Relaxed structures: BaSrNb2O6

Shear strain was applied to BaSrNb2O6 between [110] and [001]. The strain is the decrease of the right angle between them, in hundredths of a radian. Indices refer to the conventional cell of the ordered crystal (P4/mmm). On the cubic axes of the simpler crystal in which Sr and Ba aren't told apart, [001] is of the type <100> and [110] is of the type <100>. Only the atoms relaxed in the strained cells.

BaSrNb2O6 (P4/mmm), relaxed in r2SCAN (VASP):
{"group": "P4/mmm", "cell": {"a": 5.752, "c": 4.072}, "sites": [["Ba", "1c", 0.5, 0.5, 0], ["Nb", "2e", 0, 0.5, 0.5], ["O", "2f", 0, 0.5, 0], ["O", "4k", 0.2463, 0.2463, 0.5], ["Sr", "1a", 0, 0, 0]]}

BaSrNb2O6 (P4/mmm), +2.25% shear strain between [110] and [001], relaxed in r2SCAN (VASP):
{"group": "C2/m", "cell": {"a": 8.134, "b": 8.134, "c": 4.072, "beta": 91.29}, "sites": [["Ba", "2b", 0, 0.5, 0], ["Nb", "4f", 0.25, 0.25, 0.5], ["O", "4e", 0.25, 0.25, 0], ["O", "4h", 0, 0.2463, 0.5], ["O", "4i", 0.2462, 0, 0.4983], ["Sr", "2a", 0, 0, 0]]}

BaSrNb2O6 (P4/mmm), +2.25% shear strain between [110] and [001], relaxed in PBEsol (VASP):
{"group": "C2/m", "cell": {"a": 8.087, "b": 8.086, "c": 4.048, "beta": 91.29}, "sites": [["Ba", "2b", 0, 0.5, 0], ["Nb", "4f", 0.25, 0.25, 0.5], ["O", "4e", 0.25, 0.25, 0], ["O", "4h", 0, 0.2465, 0.5], ["O", "4i", 0.2465, 0, 0.4983], ["Sr", "2a", 0, 0, 0]]}

BaSrNb2O6 (P4/mmm), +4.5% shear strain between [110] and [001], relaxed in r2SCAN (VASP):
{"group": "C2/m", "cell": {"a": 8.136, "b": 8.134, "c": 4.073, "beta": 92.58}, "sites": [["Ba", "2b", 0, 0.5, 0], ["Nb", "4f", 0.25, 0.25, 0.5], ["O", "4e", 0.25, 0.25, 0], ["O", "4h", 0, 0.2463, 0.5], ["O", "4i", 0.2462, 0, 0.4965], ["Sr", "2a", 0, 0, 0]]}

BaSrNb2O6 (P4/mmm), +4.5% shear strain between [110] and [001], relaxed in PBEsol (VASP):
{"group": "C2/m", "cell": {"a": 8.088, "b": 8.086, "c": 4.049, "beta": 92.58}, "sites": [["Ba", "2b", 0, 0.5, 0], ["Nb", "4f", 0.25, 0.25, 0.5], ["O", "4e", 0.25, 0.25, 0], ["O", "4h", 0, 0.2465, 0.5], ["O", "4i", 0.2465, 0, 0.4966], ["Sr", "2a", 0, 0, 0]]}

BaSrNb2O6 (P4/mmm), +6.75% shear strain between [110] and [001], relaxed in r2SCAN (VASP):
{"group": "C2/m", "cell": {"a": 8.138, "b": 8.134, "c": 4.074, "beta": 93.87}, "sites": [["Ba", "2b", 0, 0.5, 0], ["Nb", "4f", 0.25, 0.25, 0.5], ["O", "4e", 0.25, 0.25, 0], ["O", "4h", 0, 0.2461, 0.5], ["O", "4i", 0.2462, 0, 0.4948], ["Sr", "2a", 0, 0, 0]]}

BaSrNb2O6 (P4/mmm), +6.75% shear strain between [110] and [001], relaxed in PBEsol (VASP):
{"group": "C2/m", "cell": {"a": 8.091, "b": 8.086, "c": 4.05, "beta": 93.87}, "sites": [["Ba", "2b", 0, 0.5, 0], ["Nb", "4f", 0.25, 0.25, 0.5], ["O", "4e", 0.25, 0.25, 0], ["O", "4h", 0, 0.2465, 0.5], ["O", "4i", 0.2464, 0, 0.4949], ["Sr", "2a", 0, 0, 0]]}
